Relaxed structures: HfSnS4

Sheets with different numbers of (001) layers were taken from layered HfSnS4, stacked as in the bulk. Indices refer to the conventional cell of the ordered crystal (Pmc21). On the hexagonal axes of the simpler crystal in which Sn and Hf aren't told apart, (001) is of the type {0001}. Each sheet stands free in vacuum, and its atoms and in-plane lattice relaxed.

HfSnS4 (Pmc21), relaxed in rVV10 (our DFT code):
{"group": "Pmc2_1", "cell": {"a": 3.694, "b": 6.501, "c": 11.739}, "sites": [["Hf", "2a", 0, 0.3314, 0.1269], ["S", "2a", 0, 0.0003, 0.4993], ["S", "2a", 0, 0.3341, 0.7498], ["S", "2b", 0.5, 0.1741, 0.2505], ["S", "2b", 0.5, 0.4874, 0.0003], ["Sn", "2b", 0.5, 0.1693, 0.6233]]}

HfSnS4 (Pmc21), relaxed in r2SCAN+D3(BJ) (our DFT code):
{"group": "Pmc2_1", "cell": {"a": 3.638, "b": 6.374, "c": 11.901}, "sites": [["Hf", "2a", 0, 0.3307, 0.126], ["S", "2a", 0, 0.0046, 0.5031], ["S", "2a", 0, 0.3324, 0.7464], ["S", "2b", 0.5, 0.1703, 0.2471], ["S", "2b", 0.5, 0.4904, 0.0033], ["Sn", "2b", 0.5, 0.1694, 0.6241]]}

A sheet of HfSnS4 (Pmc21), 1 layer, relaxed in HSE06+D3 (VASP):
6
Lattice="3.6233 0 0 0 6.3532 0 0 0 15.9492" pbc="T T F"
S 0 0.033 6.53
S 1.812 3.23 6.526
Sn 1.812 1.07 7.976
Hf 0 4.246 7.976
S 0 2.107 9.422
S 1.812 5.262 9.426

A sheet of HfSnS4 (Pmc21), 1 layer, relaxed in rVV10 (our DFT code):
6
Lattice="3.689 0 0 0 6.4785 0 0 0 15.9492" pbc="T T F"
S 0 0.017 6.5
S 1.844 3.312 6.506
Sn 1.844 1.091 7.976
Hf 0 4.33 7.976
S 1.844 5.348 9.447
S 0 2.165 9.452

A sheet of HfSnS4 (Pmc21), 1 layer, relaxed in r2SCAN+D3(BJ) (our DFT code):
6
Lattice="3.6401 0 0 0 6.3761 0 0 0 15.9492" pbc="T T F"
S 0 0.029 6.524
S 1.82 3.239 6.525
Sn 1.82 1.074 7.976
Hf 0 4.262 7.976
S 0 2.118 9.428
S 1.82 5.284 9.427

A sheet of HfSnS4 (Pmc21), 2 layers, relaxed in HSE06+D3 (VASP):
12
Lattice="3.6216 0 0 0 6.3519 0 0 0 21.8187" pbc="T T F"
S 0 0.028 6.389
S 1.811 3.231 6.388
Sn 1.811 1.07 7.831
Hf 0 4.244 7.843
S 0 2.103 9.279
S 1.811 5.262 9.286
S 1.811 3.122 12.538
S 0 6.321 12.541
Hf 0 2.106 13.987
Sn 1.811 5.285 13.983
S 1.811 1.093 15.436
S 0 4.247 15.429

A sheet of HfSnS4 (Pmc21), 2 layers, relaxed in rVV10 (our DFT code):
12
Lattice="3.6913 0 0 0 6.4849 0 0 0 21.8187" pbc="T T F"
S 0 0.01 6.477
S 1.846 3.323 6.489
Sn 1.846 1.098 7.941
Hf 0 4.336 7.969
S 0 2.162 9.426
S 1.846 5.359 9.43
S 1.846 3.164 12.398
S 0 6.469 12.39
Hf 0 2.147 13.876
Sn 1.846 5.391 13.858
S 1.846 1.133 15.339
S 0 4.318 15.337

A sheet of HfSnS4 (Pmc21), 2 layers, relaxed in r2SCAN+D3(BJ) (our DFT code):
12
Lattice="3.639 0 0 0 6.3755 0 0 0 21.8187" pbc="T T F"
S 0 0.026 6.472
S 1.82 3.246 6.477
Sn 1.82 1.079 7.915
Hf 0 4.263 7.937
S 0 2.115 9.374
S 1.82 5.289 9.378
S 1.82 3.134 12.446
S 0 6.343 12.446
Hf 0 2.11 13.896
Sn 1.82 5.301 13.896
S 1.82 1.092 15.348
S 0 4.254 15.346

A sheet of HfSnS4 (Pmc21), 3 layers, relaxed in HSE06+D3 (VASP):
18
Lattice="3.622 0 0 0 6.3522 0 0 0 27.6883" pbc="T T F"
S 0 0.032 6.254
S 1.811 3.234 6.253
Sn 1.811 1.073 7.696
Hf 0 4.247 7.708
S 0 2.106 9.144
S 1.811 5.266 9.151
S 1.811 3.115 12.4
S 0 6.319 12.401
Sn 1.811 5.278 13.839
Hf 0 2.101 13.854
S 1.811 1.085 15.296
S 0 4.244 15.286
S 0 0.035 18.545
S 1.811 3.233 18.542
Sn 1.811 1.071 19.988
Hf 0 4.25 19.99
S 0 2.109 21.433
S 1.811 5.264 21.44

A sheet of HfSnS4 (Pmc21), 3 layers, relaxed in rVV10 (our DFT code):
18
Lattice="3.6919 0 0 0 6.4891 0 0 0 27.6883" pbc="T T F"
S 0 0.011 6.472
S 1.846 3.327 6.484
Sn 1.846 1.101 7.935
Hf 0 4.341 7.964
S 0 2.165 9.421
S 1.846 5.361 9.423
S 1.846 3.154 12.38
S 0 6.475 12.367
Sn 1.846 5.384 13.824
Hf 0 2.142 13.868
S 1.846 1.125 15.322
S 0 4.32 15.312
S 0 0.019 18.265
S 1.846 3.328 18.273
Sn 1.846 1.097 19.735
Hf 0 4.343 19.751
S 0 2.172 21.212
S 1.846 5.359 21.214

A sheet of HfSnS4 (Pmc21), 3 layers, relaxed in r2SCAN+D3(BJ) (our DFT code):
18
Lattice="3.6385 0 0 0 6.3752 0 0 0 27.6883" pbc="T T F"
S 0 0.025 6.428
S 1.819 3.245 6.434
Sn 1.819 1.079 7.871
Hf 0 4.262 7.894
S 0 2.115 9.33
S 1.819 5.289 9.335
S 1.819 3.126 12.398
S 0 6.345 12.395
Sn 1.819 5.295 13.835
Hf 0 2.108 13.857
S 1.819 1.086 15.299
S 0 4.256 15.291
S 0 0.034 18.359
S 1.819 3.242 18.358
Sn 1.819 1.075 19.809
Hf 0 4.266 19.807
S 0 2.123 21.259
S 1.819 5.284 21.26
